Relaxed structures: Mn3NiTe4

The amount of Sb in Mn3NiTe4 was varied, by putting it in place of one Te atom (next to 5 Mn and 1 Ni) in cells of 32, 16 and 8 atoms. In each cell the atoms and the lattice relaxed.

Sb substituting for Te (next to 5 Mn and 1 Ni) in Mn3NiTe4 (P2/m), 6.25% Sb, spin-polarized, relaxed in PBE:
32
Lattice="-5.7243 0 7.2543 5.7168 0 7.2509 -5.7206 8.2121 0.0017" pbc="T T T"
Te -4.376 6.169 1.182
Te -1.405 0 2.364
Te -1.405 4.104 2.37
Mn -2.867 2.046 3.625
Mn 0.002 2.046 3.624
Mn -5.718 6.166 3.625
Mn -2.842 6.159 3.616
Te 1.439 0 4.854
Te -4.318 4.107 4.876
Te -1.329 2.042 6.07
Te -7.05 6.17 6.072
Te -1.33 6.152 6.079
Mn 2.848 0 7.246
Mn -2.865 4.097 7.249
Ni 0.008 4.089 7.25
Mn -2.855 0 7.267
Ni -0.064 0 7.328
Mn -8.585 4.116 7.251
Ni -5.713 4.123 7.251
Te -4.38 2.044 8.435
Te 1.301 2.033 8.438
Te -4.419 6.179 8.44
Sb -1.4 0 9.635
Te -1.409 4.108 9.623
Mn -0.02 2.043 10.88
Mn -2.845 2.053 10.868
Mn -5.741 6.17 10.881
Mn -2.871 6.166 10.877
Te 1.382 0 12.124
Te -4.322 4.105 12.129
Te -1.333 2.06 13.332
Ni -0.008 0 14.495

Sb substituting for Te (next to 5 Mn and 1 Ni) in Mn3NiTe4 (P2/m), 12.5% Sb, spin-polarized, relaxed in PBE:
16
Lattice="-5.6957 4.0927 0.0057 5.6957 4.0927 -0.0057 0.0089 4.0927 -7.241" pbc="T T T"
Mn -2.83 8.185 -7.225
Ni -0.044 8.185 -7.17
Te 1.328 6.146 -6.054
Te 1.328 10.225 -6.054
Te -1.388 4.093 -4.877
Sb -1.381 8.185 -4.864
Mn -2.828 6.145 -3.632
Mn 2.868 6.133 -3.638
Mn -0.007 6.151 -3.623
Mn -0.007 10.22 -3.623
Te 1.414 4.093 -2.398
Te 1.405 8.185 -2.389
Te -1.32 2.048 -1.179
Te -1.32 6.137 -1.179
Ni -5.68 4.093 0.002
Mn 2.838 4.093 -0.019

Sb substituting for Te (next to 5 Mn and 1 Ni) in Mn3NiTe4 (P2/m), 25% Sb, spin-polarized, relaxed in PBE:
8
Lattice="0 -4.072 0 -5.6555 0 0.0026 0.0052 0 -7.2208" pbc="T T T"
Ni -0.022 0 -7.167
Te -4.343 -2.036 -6.015
Sb -1.367 0 -4.862
Mn -2.801 -2.036 -3.63
Mn -0.017 -2.036 -3.614
Te -4.257 0 -2.401
Te -1.312 -2.036 -1.184
Mn -2.827 0 -0.001
